Relaxed structures: TiO2

In TiO2, one Ti atom in 8 was replaced by Cr, Sn or Pt. All runs used one cell of 24 atoms, in which the atoms and the lattice relaxed.

TiO2 (P42/mnm), relaxed in SOGGA (VASP):
{"group": "P4_2/mnm", "cell": {"a": 4.587, "c": 2.938}, "sites": [["O", "4g", 0.1957, 0.1957, 0.5], ["Ti", "2a", 0, 0, 0]]}

TiO2 (P42/mnm), relaxed in r2SCAN+rVV10 (our DFT code):
{"group": "P4_2/mnm", "cell": {"a": 4.584, "c": 2.951}, "sites": [["O", "4g", 0.1957, 0.1957, 0.5], ["Ti", "2a", 0, 0, 0]]}

TiO2 (P42/mnm), relaxed in r2SCAN50 (our DFT code):
{"group": "P4_2/mnm", "cell": {"a": 4.523, "c": 2.932}, "sites": [["O", "4g", 0.1949, 0.1949, 0.5], ["Ti", "2a", 0, 0, 0]]}

Cr substituting for Ti in TiO2 (P42/mnm), 1 in 8, spin-polarized, relaxed in HSE06 (our DFT code):
{"group": "Immm", "cell": {"a": 6.436, "b": 6.452, "c": 11.759}, "sites": [["Cr", "2a", 0, 0, 0], ["O", "4e", 0.2022, 0.5, 0.5], ["O", "4f", 0.1951, 0.5, 0], ["O", "8l", 0, 0.1937, 0.123], ["O", "8l", 0, 0.1957, 0.3749], ["O", "8m", 0.1947, 0.5, 0.2499], ["Ti", "2c", 0, 0, 0.5], ["Ti", "4i", 0, 0, 0.2476], ["Ti", "4j", 0, 0.5, 0.124], ["Ti", "4j", 0, 0.5, 0.3741]]}

Cr substituting for Ti in TiO2 (P42/mnm), 1 in 8, spin-polarized, relaxed in PBEsol (our DFT code):
{"group": "Immm", "cell": {"a": 6.456, "b": 6.473, "c": 11.715}, "sites": [["Cr", "2a", 0, 0, 0], ["O", "4e", 0.202, 0.5, 0.5], ["O", "4f", 0.1961, 0.5, 0], ["O", "8l", 0, 0.1946, 0.1219], ["O", "8l", 0, 0.196, 0.3745], ["O", "8m", 0.1958, 0.5, 0.2502], ["Ti", "2c", 0, 0, 0.5], ["Ti", "4i", 0, 0, 0.2476], ["Ti", "4j", 0, 0.5, 0.1242], ["Ti", "4j", 0, 0.5, 0.3747]]}

Cr substituting for Ti in TiO2 (P42/mnm), 1 in 8, spin-polarized, relaxed in r2SCAN (our DFT code):
{"group": "Immm", "cell": {"a": 6.46, "b": 6.475, "c": 11.799}, "sites": [["Cr", "2a", 0, 0, 0], ["O", "4e", 0.2027, 0.5, 0.5], ["O", "4f", 0.1957, 0.5, 0], ["O", "8l", 0, 0.1946, 0.1231], ["O", "8l", 0, 0.1965, 0.375], ["O", "8m", 0.1955, 0.5, 0.2498], ["Ti", "2c", 0, 0, 0.5], ["Ti", "4i", 0, 0, 0.2474], ["Ti", "4j", 0, 0.5, 0.124], ["Ti", "4j", 0, 0.5, 0.3741]]}

Cr substituting for Ti in TiO2 (P42/mnm), 1 in 8, spin-polarized, relaxed in SOGGA (VASP):
{"group": "Immm", "cell": {"a": 6.451, "b": 6.469, "c": 11.707}, "sites": [["Cr", "2a", 0, 0, 0], ["O", "4e", 0.2018, 0.5, 0.5], ["O", "4f", 0.1962, 0.5, 0], ["O", "8l", 0, 0.1947, 0.1217], ["O", "8l", 0, 0.196, 0.3744], ["O", "8m", 0.1959, 0.5, 0.2502], ["Ti", "2c", 0, 0, 0.5], ["Ti", "4i", 0, 0, 0.2476], ["Ti", "4j", 0, 0.5, 0.1242], ["Ti", "4j", 0, 0.5, 0.3749]]}

Cr substituting for Ti in TiO2 (P42/mnm), 1 in 8, spin-polarized, relaxed in r2SCAN+rVV10 (our DFT code):
{"group": "Immm", "cell": {"a": 6.444, "b": 6.458, "c": 11.788}, "sites": [["Cr", "2a", 0, 0, 0], ["O", "4e", 0.2029, 0.5, 0.5], ["O", "4f", 0.1961, 0.5, 0], ["O", "8l", 0, 0.1949, 0.123], ["O", "8l", 0, 0.1967, 0.3749], ["O", "8m", 0.1958, 0.5, 0.2498], ["Ti", "2c", 0, 0, 0.5], ["Ti", "4i", 0, 0, 0.2474], ["Ti", "4j", 0, 0.5, 0.124], ["Ti", "4j", 0, 0.5, 0.3741]]}

Cr substituting for Ti in TiO2 (P42/mnm), 1 in 8, spin-polarized, relaxed in r2SCAN50 (our DFT code):
{"group": "Immm", "cell": {"a": 6.355, "b": 6.371, "c": 11.704}, "sites": [["Cr", "2a", 0, 0, 0], ["O", "4e", 0.202, 0.5, 0.5], ["O", "4f", 0.1954, 0.5, 0], ["O", "8l", 0, 0.1935, 0.1226], ["O", "8l", 0, 0.1957, 0.3747], ["O", "8m", 0.1947, 0.5, 0.2498], ["Ti", "2c", 0, 0, 0.5], ["Ti", "4i", 0, 0, 0.2478], ["Ti", "4j", 0, 0.5, 0.1241], ["Ti", "4j", 0, 0.5, 0.3744]]}

Sn substituting for Ti in TiO2 (P42/mnm), 1 in 8, relaxed in HSE06 (our DFT code):
{"group": "Immm", "cell": {"a": 6.512, "b": 6.512, "c": 11.901}, "sites": [["O", "4e", 0.188, 0.5, 0.5], ["O", "4f", 0.1935, 0.5, 0], ["O", "8l", 0, 0.1934, 0.3761], ["O", "8l", 0, 0.2008, 0.1319], ["O", "8m", 0.1946, 0.5, 0.2514], ["Sn", "2a", 0, 0, 0], ["Ti", "2c", 0, 0, 0.5], ["Ti", "4i", 0, 0, 0.2543], ["Ti", "4j", 0, 0.5, 0.1253], ["Ti", "4j", 0, 0.5, 0.3729]]}

Sn substituting for Ti in TiO2 (P42/mnm), 1 in 8, relaxed in PBEsol (our DFT code):
{"group": "Immm", "cell": {"a": 6.527, "b": 6.531, "c": 11.892}, "sites": [["O", "4e", 0.188, 0.5, 0.5], ["O", "4f", 0.1942, 0.5, 0], ["O", "8l", 0, 0.1941, 0.3763], ["O", "8l", 0, 0.2019, 0.1326], ["O", "8m", 0.1954, 0.5, 0.2515], ["Sn", "2a", 0, 0, 0], ["Ti", "2c", 0, 0, 0.5], ["Ti", "4i", 0, 0, 0.2548], ["Ti", "4j", 0, 0.5, 0.125], ["Ti", "4j", 0, 0.5, 0.3724]]}

Sn substituting for Ti in TiO2 (P42/mnm), 1 in 8, relaxed in r2SCAN (our DFT code):
{"group": "Immm", "cell": {"a": 6.533, "b": 6.534, "c": 11.94}, "sites": [["O", "4e", 0.1887, 0.5, 0.5], ["O", "4f", 0.1943, 0.5, 0], ["O", "8l", 0, 0.1941, 0.3761], ["O", "8l", 0, 0.2012, 0.1318], ["O", "8m", 0.1953, 0.5, 0.2514], ["Sn", "2a", 0, 0, 0], ["Ti", "2c", 0, 0, 0.5], ["Ti", "4i", 0, 0, 0.2544], ["Ti", "4j", 0, 0.5, 0.1252], ["Ti", "4j", 0, 0.5, 0.3729]]}

Sn substituting for Ti in TiO2 (P42/mnm), 1 in 8, relaxed in SOGGA (VASP):
{"group": "Immm", "cell": {"a": 6.521, "b": 6.526, "c": 11.889}, "sites": [["O", "4e", 0.1881, 0.5, 0.5], ["O", "4f", 0.1943, 0.5, 0], ["O", "8l", 0, 0.1944, 0.3763], ["O", "8l", 0, 0.202, 0.1327], ["O", "8m", 0.1955, 0.5, 0.2514], ["Sn", "2a", 0, 0, 0], ["Ti", "2c", 0, 0, 0.5], ["Ti", "4i", 0, 0, 0.2548], ["Ti", "4j", 0, 0.5, 0.125], ["Ti", "4j", 0, 0.5, 0.3724]]}

Sn substituting for Ti in TiO2 (P42/mnm), 1 in 8, relaxed in r2SCAN+rVV10 (our DFT code):
{"group": "Immm", "cell": {"a": 6.515, "b": 6.516, "c": 11.93}, "sites": [["O", "4e", 0.1889, 0.5, 0.5], ["O", "4f", 0.1945, 0.5, 0], ["O", "8l", 0, 0.1945, 0.3761], ["O", "8l", 0, 0.2013, 0.1318], ["O", "8m", 0.1956, 0.5, 0.2513], ["Sn", "2a", 0, 0, 0], ["Ti", "2c", 0, 0, 0.5], ["Ti", "4i", 0, 0, 0.2544], ["Ti", "4j", 0, 0.5, 0.1252], ["Ti", "4j", 0, 0.5, 0.3729]]}

Sn substituting for Ti in TiO2 (P42/mnm), 1 in 8, relaxed in r2SCAN50 (our DFT code):
{"group": "Immm", "cell": {"a": 6.427, "b": 6.429, "c": 11.838}, "sites": [["O", "4g", 0, 0.3114, 0], ["O", "4h", 0, 0.306, 0.5], ["O", "8l", 0, 0.305, 0.2489], ["O", "8m", 0.194, 0, 0.376], ["O", "8m", 0.2003, 0, 0.1312], ["Sn", "2a", 0, 0, 0], ["Ti", "2c", 0, 0, 0.5], ["Ti", "4i", 0, 0, 0.2537], ["Ti", "4j", 0, 0.5, 0.1265], ["Ti", "4j", 0, 0.5, 0.3744]]}

Pt substituting for Ti in TiO2 (P42/mnm), 1 in 8, relaxed in HSE06 (our DFT code):
{"group": "Immm", "cell": {"a": 6.467, "b": 6.497, "c": 11.843}, "sites": [["O", "4e", 0.1928, 0.5, 0.5], ["O", "4f", 0.1941, 0.5, 0], ["O", "8l", 0, 0.1938, 0.3753], ["O", "8l", 0, 0.1978, 0.1288], ["O", "8m", 0.194, 0.5, 0.2503], ["Pt", "2a", 0, 0, 0], ["Ti", "2c", 0, 0, 0.5], ["Ti", "4i", 0, 0, 0.2517], ["Ti", "4j", 0, 0.5, 0.1241], ["Ti", "4j", 0, 0.5, 0.3729]]}

Pt substituting for Ti in TiO2 (P42/mnm), 1 in 8, relaxed in PBEsol (our DFT code):
{"group": "Immm", "cell": {"a": 6.481, "b": 6.518, "c": 11.824}, "sites": [["O", "4e", 0.1937, 0.5, 0.5], ["O", "4f", 0.1949, 0.5, 0], ["O", "8l", 0, 0.1944, 0.3753], ["O", "8l", 0, 0.1988, 0.1288], ["O", "8m", 0.1947, 0.5, 0.2503], ["Pt", "2a", 0, 0, 0], ["Ti", "2c", 0, 0, 0.5], ["Ti", "4i", 0, 0, 0.252], ["Ti", "4j", 0, 0.5, 0.1241], ["Ti", "4j", 0, 0.5, 0.3726]]}

Pt substituting for Ti in TiO2 (P42/mnm), 1 in 8, relaxed in r2SCAN (our DFT code):
{"group": "Immm", "cell": {"a": 6.491, "b": 6.523, "c": 11.885}, "sites": [["O", "4e", 0.193, 0.5, 0.5], ["O", "4f", 0.1947, 0.5, 0], ["O", "8l", 0, 0.1943, 0.3753], ["O", "8l", 0, 0.1985, 0.1289], ["O", "8m", 0.1946, 0.5, 0.2503], ["Pt", "2a", 0, 0, 0], ["Ti", "2c", 0, 0, 0.5], ["Ti", "4i", 0, 0, 0.252], ["Ti", "4j", 0, 0.5, 0.1241], ["Ti", "4j", 0, 0.5, 0.3728]]}

Pt substituting for Ti in TiO2 (P42/mnm), 1 in 8, relaxed in SOGGA (VASP):
{"group": "Immm", "cell": {"a": 6.475, "b": 6.513, "c": 11.819}, "sites": [["O", "4e", 0.1938, 0.5, 0.5], ["O", "4f", 0.1951, 0.5, 0], ["O", "8l", 0, 0.1946, 0.3753], ["O", "8l", 0, 0.1988, 0.1287], ["O", "8m", 0.1949, 0.5, 0.2503], ["Pt", "2a", 0, 0, 0], ["Ti", "2c", 0, 0, 0.5], ["Ti", "4i", 0, 0, 0.252], ["Ti", "4j", 0, 0.5, 0.1241], ["Ti", "4j", 0, 0.5, 0.3727]]}

Pt substituting for Ti in TiO2 (P42/mnm), 1 in 8, relaxed in r2SCAN+rVV10 (our DFT code):
{"group": "Immm", "cell": {"a": 6.474, "b": 6.505, "c": 11.874}, "sites": [["O", "4e", 0.193, 0.5, 0.5], ["O", "4f", 0.195, 0.5, 0], ["O", "8l", 0, 0.1947, 0.3753], ["O", "8l", 0, 0.1987, 0.1288], ["O", "8m", 0.1949, 0.5, 0.2502], ["Pt", "2a", 0, 0, 0], ["Ti", "2c", 0, 0, 0.5], ["Ti", "4i", 0, 0, 0.252], ["Ti", "4j", 0, 0.5, 0.1242], ["Ti", "4j", 0, 0.5, 0.3728]]}

Pt substituting for Ti in TiO2 (P42/mnm), 1 in 8, relaxed in r2SCAN50 (our DFT code):
{"group": "Immm", "cell": {"a": 6.386, "b": 6.41, "c": 11.788}, "sites": [["O", "4e", 0.1925, 0.5, 0.5], ["O", "4f", 0.1944, 0.5, 0], ["O", "8l", 0, 0.1942, 0.3753], ["O", "8l", 0, 0.1973, 0.1283], ["O", "8m", 0.1944, 0.5, 0.2502], ["Pt", "2a", 0, 0, 0], ["Ti", "2c", 0, 0, 0.5], ["Ti", "4i", 0, 0, 0.2515], ["Ti", "4j", 0, 0.5, 0.1243], ["Ti", "4j", 0, 0.5, 0.3734]]}
